Magnetic moments of NdNi9Sn4 (I4/mcm)

The starting structure is that of EuCu9Sn4 (I4/mcm), with Eu replaced by Nd, and Cu replaced by Ni.

VASP relaxed the atoms and the lattice in PBE, with PBE PAW potentials (Ni_pv, Sn_d, Nd_3), a 520 eV cutoff, Gaussian smearing of 0.1 eV and 4×4×4 k-points along the computed cell's own vectors. The spins are collinear and spin–orbit coupling is left out, so no moment has an orbital part. An atom's moment is the part within a sphere round it, so the atoms' moments needn't add up to the cell's.

Computing times, on virtual CPUs of a shared Intel Xeon server
Method | k-points | Work | Runs | Total CPU time
PBE (VASP) | 4×4×4 | 1 cell of 28 atoms, relaxed | 2 | 3.4 h
A total includes any relaxation, mostly from another method's geometry, and further runs for band edges, spin states, other properties or references, whose cells and meshes can differ.

The 4f electrons of Nd are frozen in the core, as in Nd³⁺, so no computed moment includes theirs. By Hund's rules the free ion has 3.27 μB, from spin and orbit together, and a crystal's field can lower that. The PBE formation energy is against the pure elements, each relaxed by the same method, and has no fitted corrections. In a test on known compounds, such values lay typically 0.05 eV per atom from measured enthalpies, and over 0.18 in one case of ten. It doesn't show whether the crystal is stable against other compounds.

Property | Method and value
Net spin moment of the 28-atom cell, without the 4f electrons of Nd | PBE gives 0.00 μB
Formation energy | PBE gives −0.270 eV/atom
Volume | PBE gives 15.30 Å³ per atom

In PBE the state given has no atom with a moment of 0.1 μB or more, and no gap or one of under 0.1 eV. Its spins started with sizes of 1.5 μB on Ni. The crystal was relaxed from a start with parallel spins. No antiparallel start was tried, and one might keep its moments. The relaxation kept the symmetry of the atoms and their starting spins. Any distortions of under 0.02 Å were then averaged out.

The crystal is tetragonal, I4/mcm (No. 140), with a = 8.372 Å, c = 12.227 Å. These and the sites are of the conventional cell, and the computed one has 28 atoms.

Element | Site | Position | Spin moment in PBE, without the 4f electrons of Nd (μB)
Ni | 16l | 0.1119, 0.3881, 0.1756 | 0.00
Ni | 16k | 0.0598, 0.2059, 0 | 0.00
Ni | 4d | 0, 1/2, 0 | 0.00
Sn | 16l | 0.3179, 0.1821, 0.1265 | 0.00
Nd | 4a | 0, 0, 1/4 | 0.00